Relaxed structures: LaPdMnGe2

Biaxial strain was applied to LaPdMnGe2 in the (110) plane. Positive strain is tensile. The atoms and the rest of the lattice relaxed, so that the only stress is the imposed one.

LaPdMnGe2 (I-4m2), spin-polarized, relaxed in GAM (VASP):
{"group": "I-4m2", "cell": {"a": 4.31, "c": 10.834}, "sites": [["Ge", "4e", 0, 0, 0.3842], ["La", "2a", 0, 0, 0], ["Mn", "2d", 0, 0.5, 0.75], ["Pd", "2c", 0, 0.5, 0.25]]}

LaPdMnGe2 (I-4m2), spin-polarized, relaxed in r2SCAN+rVV10 (our DFT code):
{"group": "I-4m2", "cell": {"a": 4.264, "c": 10.62}, "sites": [["Ge", "4e", 0, 0, 0.3811], ["La", "2a", 0, 0, 0], ["Mn", "2d", 0, 0.5, 0.75], ["Pd", "2c", 0, 0.5, 0.25]]}

LaPdMnGe2 (I-4m2), spin-polarized, relaxed in HSE06 (our DFT code):
{"group": "I-4m2", "cell": {"a": 4.266, "c": 10.849}, "sites": [["Ge", "4e", 0, 0, 0.3843], ["La", "2a", 0, 0, 0], ["Mn", "2d", 0, 0.5, 0.75], ["Pd", "2c", 0, 0.5, 0.25]]}

LaPdMnGe2 (I-4m2), -1% biaxial strain in the (110) plane, spin-polarized, relaxed in r2SCAN (our DFT code):
{"group": "F222", "cell": {"a": 5.996, "b": 6.113, "c": 10.557}, "sites": [["Ge", "8g", 0, 0, 0.3807], ["La", "4a", 0, 0, 0], ["Mn", "4c", 0.25, 0.25, 0.25], ["Pd", "4d", 0.25, 0.25, 0.75]]}

LaPdMnGe2 (I-4m2), -1% biaxial strain in the (110) plane, spin-polarized, relaxed in PBEsol (our DFT code):
{"group": "F222", "cell": {"a": 5.934, "b": 6.051, "c": 10.299}, "sites": [["Ge", "8g", 0, 0, 0.3778], ["La", "4a", 0, 0, 0], ["Mn", "4c", 0.25, 0.25, 0.25], ["Pd", "4d", 0.25, 0.25, 0.75]]}

LaPdMnGe2 (I-4m2), -1% biaxial strain in the (110) plane, spin-polarized, relaxed in GAM (VASP):
{"group": "F222", "cell": {"a": 6.034, "b": 6.131, "c": 10.731}, "sites": [["Ge", "8g", 0, 0, 0.3839], ["La", "4a", 0, 0, 0], ["Mn", "4c", 0.25, 0.25, 0.25], ["Pd", "4d", 0.25, 0.25, 0.75]]}

LaPdMnGe2 (I-4m2), -1% biaxial strain in the (110) plane, spin-polarized, relaxed in r2SCAN+rVV10 (our DFT code):
{"group": "F222", "cell": {"a": 5.97, "b": 6.086, "c": 10.514}, "sites": [["Ge", "8g", 0, 0, 0.3808], ["La", "4a", 0, 0, 0], ["Mn", "4c", 0.25, 0.25, 0.25], ["Pd", "4d", 0.25, 0.25, 0.75]]}

LaPdMnGe2 (I-4m2), -1% biaxial strain in the (110) plane, spin-polarized, relaxed in HSE06 (our DFT code):
{"group": "F222", "cell": {"a": 5.973, "b": 6.081, "c": 10.741}, "sites": [["Ge", "8g", 0, 0, 0.3839], ["La", "4a", 0, 0, 0], ["Mn", "4c", 0.25, 0.25, 0.25], ["Pd", "4d", 0.25, 0.25, 0.75]]}

LaPdMnGe2 (I-4m2), +1% biaxial strain in the (110) plane, spin-polarized, relaxed in r2SCAN (our DFT code):
{"group": "F222", "cell": {"a": 6.006, "b": 6.117, "c": 10.77}, "sites": [["Ge", "8g", 0, 0, 0.3812], ["La", "4a", 0, 0, 0], ["Mn", "4d", 0.25, 0.25, 0.75], ["Pd", "4c", 0.25, 0.25, 0.25]]}

LaPdMnGe2 (I-4m2), +1% biaxial strain in the (110) plane, spin-polarized, relaxed in PBEsol (our DFT code):
{"group": "F222", "cell": {"a": 5.94, "b": 6.054, "c": 10.508}, "sites": [["Ge", "8g", 0, 0, 0.3783], ["La", "4a", 0, 0, 0], ["Mn", "4d", 0.25, 0.25, 0.75], ["Pd", "4c", 0.25, 0.25, 0.25]]}

LaPdMnGe2 (I-4m2), +1% biaxial strain in the (110) plane, spin-polarized, relaxed in r2SCAN+rVV10 (our DFT code):
{"group": "F222", "cell": {"a": 5.981, "b": 6.091, "c": 10.727}, "sites": [["Ge", "8g", 0, 0, 0.3813], ["La", "4a", 0, 0, 0], ["Mn", "4d", 0.25, 0.25, 0.75], ["Pd", "4c", 0.25, 0.25, 0.25]]}

LaPdMnGe2 (I-4m2), +1% biaxial strain in the (110) plane, spin-polarized, relaxed in HSE06 (our DFT code):
{"group": "F222", "cell": {"a": 5.99, "b": 6.093, "c": 10.958}, "sites": [["Ge", "8g", 0, 0, 0.3847], ["La", "4a", 0, 0, 0], ["Mn", "4d", 0.25, 0.25, 0.75], ["Pd", "4c", 0.25, 0.25, 0.25]]}

LaPdMnGe2 (I-4m2), +2% biaxial strain in the (110) plane, spin-polarized, relaxed in r2SCAN (our DFT code):
{"group": "F222", "cell": {"a": 5.96, "b": 6.178, "c": 10.877}, "sites": [["Ge", "8g", 0, 0, 0.3813], ["La", "4a", 0, 0, 0], ["Mn", "4d", 0.25, 0.25, 0.75], ["Pd", "4c", 0.25, 0.25, 0.25]]}

LaPdMnGe2 (I-4m2), +2% biaxial strain in the (110) plane, spin-polarized, relaxed in PBEsol (our DFT code):
{"group": "F222", "cell": {"a": 5.89, "b": 6.114, "c": 10.612}, "sites": [["Ge", "8g", 0, 0, 0.3784], ["La", "4a", 0, 0, 0], ["Mn", "4d", 0.25, 0.25, 0.75], ["Pd", "4c", 0.25, 0.25, 0.25]]}

LaPdMnGe2 (I-4m2), +2% biaxial strain in the (110) plane, spin-polarized, relaxed in GAM (VASP):
{"group": "F222", "cell": {"a": 6.035, "b": 6.216, "c": 11.056}, "sites": [["Ge", "8g", 0, 0, 0.3848], ["La", "4a", 0, 0, 0], ["Mn", "4d", 0.25, 0.25, 0.75], ["Pd", "4c", 0.25, 0.25, 0.25]]}

LaPdMnGe2 (I-4m2), +2% biaxial strain in the (110) plane, spin-polarized, relaxed in r2SCAN+rVV10 (our DFT code):
{"group": "F222", "cell": {"a": 5.936, "b": 6.151, "c": 10.833}, "sites": [["Ge", "8g", 0, 0, 0.3814], ["La", "4a", 0, 0, 0], ["Mn", "4d", 0.25, 0.25, 0.75], ["Pd", "4c", 0.25, 0.25, 0.25]]}

LaPdMnGe2 (I-4m2), +2% biaxial strain in the (110) plane, spin-polarized, relaxed in HSE06 (our DFT code):
{"group": "F222", "cell": {"a": 5.95, "b": 6.154, "c": 11.066}, "sites": [["Ge", "8g", 0, 0, 0.3849], ["La", "4a", 0, 0, 0], ["Mn", "4d", 0.25, 0.25, 0.75], ["Pd", "4c", 0.25, 0.25, 0.25]]}

LaPdMnGe2 (I-4m2), +2% biaxial strain in the (110) plane, other dimensions held, spin-polarized, relaxed in r2SCAN (our DFT code):
{"group": "F222", "cell": {"a": 6.056, "b": 6.178, "c": 10.877}, "sites": [["Ge", "8g", 0, 0, 0.3808], ["La", "4a", 0, 0, 0], ["Mn", "4d", 0.25, 0.25, 0.75], ["Pd", "4c", 0.25, 0.25, 0.25]]}

LaPdMnGe2 (I-4m2), +2% biaxial strain in the (110) plane, other dimensions held, spin-polarized, relaxed in PBEsol (our DFT code):
{"group": "F222", "cell": {"a": 5.994, "b": 6.114, "c": 10.612}, "sites": [["Ge", "8g", 0, 0, 0.3777], ["La", "4a", 0, 0, 0], ["Mn", "4d", 0.25, 0.25, 0.75], ["Pd", "4c", 0.25, 0.25, 0.25]]}

LaPdMnGe2 (I-4m2), +2% biaxial strain in the (110) plane, other dimensions held, spin-polarized, relaxed in GAM (VASP):
{"group": "F222", "cell": {"a": 6.095, "b": 6.216, "c": 11.056}, "sites": [["Ge", "8g", 0, 0, 0.3845], ["La", "4a", 0, 0, 0], ["Mn", "4d", 0.25, 0.25, 0.75], ["Pd", "4c", 0.25, 0.25, 0.25]]}

LaPdMnGe2 (I-4m2), +2% biaxial strain in the (110) plane, other dimensions held, spin-polarized, relaxed in r2SCAN+rVV10 (our DFT code):
{"group": "F222", "cell": {"a": 6.031, "b": 6.151, "c": 10.833}, "sites": [["Ge", "8g", 0, 0, 0.3809], ["La", "4a", 0, 0, 0], ["Mn", "4d", 0.25, 0.25, 0.75], ["Pd", "4c", 0.25, 0.25, 0.25]]}

LaPdMnGe2 (I-4m2), +2% biaxial strain in the (110) plane, other dimensions held, spin-polarized, relaxed in HSE06 (our DFT code):
{"group": "F222", "cell": {"a": 6.033, "b": 6.154, "c": 11.066}, "sites": [["Ge", "8g", 0, 0, 0.3845], ["La", "4a", 0, 0, 0], ["Mn", "4d", 0.25, 0.25, 0.75], ["Pd", "4c", 0.25, 0.25, 0.25]]}
